Relaxed structures: CoPt2Pd5

In CoPt2Pd5, the spins of the Co atoms were started parallel, alternating in sign from one plane of Co to the next, or absent. Indices refer to the conventional cell of the ordered crystal (I4/mmm). On the tetragonal axes of the simpler crystal in which Co and Pd aren't told apart, (001) is of the type {001}, (110) is of the type {100} and (101) is of the type {111}. The atoms, the lattice and the sizes of the moments relaxed in each state.

CoPt2Pd5 (I4/mmm), spins ferromagnetic, relaxed in r2SCAN (VASP):
{"group": "I4/mmm", "cell": {"a": 3.869, "c": 15.698}, "sites": [["Co", "2a", 0, 0, 0], ["Pd", "2b", 0, 0, 0.5], ["Pd", "8g", 0, 0.5, 0.1206], ["Pt", "4e", 0, 0, 0.2521]]}

CoPt2Pd5 (I4/mmm), spins alternating (001) planes, relaxed in r2SCAN (VASP):
{"group": "I4/mmm", "cell": {"a": 3.868, "c": 15.699}, "sites": [["Co", "2a", 0, 0, 0], ["Pd", "2b", 0, 0, 0.5], ["Pd", "8g", 0, 0.5, 0.1204], ["Pt", "4e", 0, 0, 0.2524]]}

CoPt2Pd5 (started in I4/mmm), spins alternating (110) planes, relaxed in r2SCAN (VASP) (doubtful: the cells may be in different spin or electronic states, so their differences needn't come from the stated change):
{"group": "Fmmm", "cell": {"a": 5.483, "b": 5.488, "c": 15.555}, "sites": [["Co", "4a", 0, 0, 0], ["Pd", "4b", 0, 0, 0.5], ["Pd", "16j", 0.25, 0.25, 0.1203], ["Pt", "8i", 0, 0, 0.2512]]}

CoPt2Pd5 (started in I4/mmm), spins alternating (101) planes, relaxed in r2SCAN (VASP) (doubtful: the cells may be in different spin or electronic states, so their differences needn't come from the stated change):
{"group": "C2/m", "cell": {"a": 15.915, "b": 3.904, "c": 3.906, "beta": 104.19}, "sites": [["Co", "2a", 0, 0, 0], ["Pd", "2d", 0, 0.5, 0.5], ["Pd", "4i", 0.1202, 0, 0.6207], ["Pd", "4i", 0.1215, 0.5, 0.1215], ["Pt", "4i", 0.2486, 0.5, 0.7485]]}

CoPt2Pd5 (I4/mmm), no spin, relaxed in r2SCAN (VASP):
{"group": "I4/mmm", "cell": {"a": 3.882, "c": 15.379}, "sites": [["Co", "2a", 0, 0, 0], ["Pd", "2b", 0, 0, 0.5], ["Pd", "8g", 0, 0.5, 0.1197], ["Pt", "4e", 0, 0, 0.25]]}
